Computed properties of Hf4Ni (Ibam)

Hf4Ni was built from Zr4Co (Ibam) by replacing Zr by Hf, then replacing Co by Ni.

Structure relaxed by PBEsol in the program GPAW. Also run on that structure: r2SCAN (VASP). Relaxed separately: the machine-learned potential PET-OMat-S.

Computing times, on virtual CPUs of a shared AMD EPYC server
Method | k-points | One run
PBEsol (GPAW) | 6×6×6 | 6 min on 8 CPUs
r2SCAN (VASP) | 6×6×6 | not given
PET-OMat-S | n/a | under 1 s on 1 CPU
One run is the wall time to compute the 10-atom cell from scratch, at fixed geometry with those k-points, plus any analysis of its bands, orbitals and charges, which differs between methods.

The properties listed below are for a state with no moment on Ni. The density of states is a broadened average over interpolated bands, and can be 20% or more from the value at the Fermi level itself.

The crystal is orthorhombic (Ibam). Its primitive cell in extended XYZ format, in Å:
10
Lattice="0 0 5.0667 5.8333 0 0 -2.9167 6.5403 2.5334" pbc="T T T"
Ni 0 0 3.8
Ni 0 0 1.267
Hf 0.864 2.43 2.533
Hf 2.053 4.11 5.067
Hf 3.78 4.11 2.533
Hf -0.864 2.43 5.067
Hf 0.943 5.472 2.533
Hf 1.973 1.068 5.067
Hf 3.86 1.068 2.533
Hf -0.943 5.472 5.067

Method | Formation energy (eV/atom) | Volume per atom (Å³) | Bulk modulus (GPa) | Density of states at E_F (states/eV per atom)
PBEsol | −0.144 | 19.33 | n/a | 0.89
PET-OMat-S | −0.131 | 19.90 | 106 | n/a
r2SCAN | n/a | n/a | n/a | 0.76

It has no band gap in PBEsol, and the states at the Fermi level are mainly Hf d.

At 0 K, PET-OMat-S finds no imaginary vibration in a supercell of 80 atoms.